Crystal record: SrSnAs (Cmcm)

SrSnAs was derived from SrBiAs (Cmcm) by replacing Bi by Sn.

Method
The geometry is from PBEsol (our DFT code, 420 eV cutoff) under symmetry constraints. Values from the machine-learned potential PET-OMat-S follow a separate relaxation.

Computing times, on virtual CPUs of a shared AMD EPYC server
Method | k-points | One run
PBEsol (our DFT code) | 8×8×8 | 53 s on 1 CPU
r2SCAN (GPAW) | 8×8×8 | not given
MS-B86bl (VASP) | 8×8×8 | not given
HSE06 (our DFT code) | 7×7×7 | 70 s on 8 CPUs
PET-OMat-S | n/a | under 1 s on 1 CPU
One run is the wall time to compute the 6-atom cell from scratch, at fixed geometry with those k-points, plus any analysis of its bands, orbitals and charges, which differs between methods.

PBEsol: This metal's shear constants change too much with the k-mesh or smearing to give. The density of states is a broadened average over interpolated bands, and can be 20% or more from the value at the Fermi level itself.

Properties
Method | Formation energy (eV/atom) | Volume per atom (Å³) | Bulk modulus (GPa) | Density of states at E_F (states/eV per atom)
PBEsol | −0.640 | 28.26 | n/a | 0.39
PET-OMat-S | −0.597 | 29.46 | 30 | n/a

It has no band gap in PBEsol, and the states at the Fermi level are mainly Sn p. It has none in HSE06 either. With 11×11×11 k-points in place of 8×8×8, PBEsol gives a density of states at E_F of 0.47 states/eV per atom.

Stability
At 0 K, PET-OMat-S finds no imaginary vibration in a supercell of 48 atoms.

Structure
The crystal is orthorhombic (Cmcm). Its primitive cell in extended XYZ format, in Å:
6
Lattice="0 0 -4.2734 -4.2834 0 0 -2.1417 9.2621 0" pbc="T T T"
As -4.283 8.59 -3.205
As -2.142 0.672 -1.068
Sr -4.283 1.781 -3.205
Sr -2.142 7.481 -1.068
Sn -2.142 4.616 -3.205
Sn -4.283 4.646 -1.068